In4Al4P6SbAs (Cm)

This crystal was modelled from In2Al2P3Sb (R3m; itself made from InP by substitution) by replacing 50% of the Sb by As in an ordered pattern.

Method
The geometry is from r2SCAN (VASP, 450 eV cutoff) under symmetry constraints. Single-point runs followed with the hybrid HSE06 (VASP). Values from PBEsol (VASP) follow a separate relaxation.

Computing times, on virtual CPUs of a shared Intel Xeon server
Method | k-points | One run
r2SCAN (VASP) | 8×5×8 | not given
r2SCAN (GPAW) | 8×5×8 | 62 min on 8 CPUs
PBEsol (VASP) | 8×5×8 | not given
HSE06 (VASP) | 4×3×4 | not given
One run is the wall time to compute the 16-atom cell from scratch, at fixed geometry with those k-points, plus any analysis of its bands, orbitals and charges, which differs between methods.

Spin-orbit coupling is left out of the properties listed below, though the crystal holds Sb. The formation energy's elemental references include orthorhombic P.

Properties
Method | Band gap (eV) | Formation energy (eV/atom) | Volume per atom (Å³) | Harmonic-mean hole mass (m_e)
r2SCAN | 0.52 | −0.441 | 24.30 | 0.25
HSE06 | 0.84 | n/a | n/a | n/a
PBEsol | 0.17 | −0.280 | 24.11 | n/a

In r2SCAN the gap is nearly direct in this ordered cell.

Stability
At 0 K, the machine-learned potential PET-MAD-S 1.6 finds no imaginary vibration in a supercell of 32 atoms.

Structure
The crystal is monoclinic (Cm). Its primitive cell in extended XYZ format, in Å:
16
Lattice="-0.6055 3.4846 -2.042 -0.6039 3.4843 6.125 13.0604 3.4677 -2.0393" pbc="T T T"
Al -0.526 3.495 -2.048
Al -0.378 3.526 2.046
Al 5.53 6.947 2.047
Al 6.214 3.468 -0.009
P 6.681 4.74 -2.061
P 6.614 4.748 2.057
P 3.209 6.543 2.046
P 3.89 3.067 -0.004
P 0 4.796 4.101
P 0.046 4.783 -0.019
In 9.21 5.147 -2.115
In 9.11 5.223 2.127
In 2.53 5.236 4.101
In 2.573 5.224 -0.017
As 10.105 6.544 4.087
Sb 10.106 6.546 0.006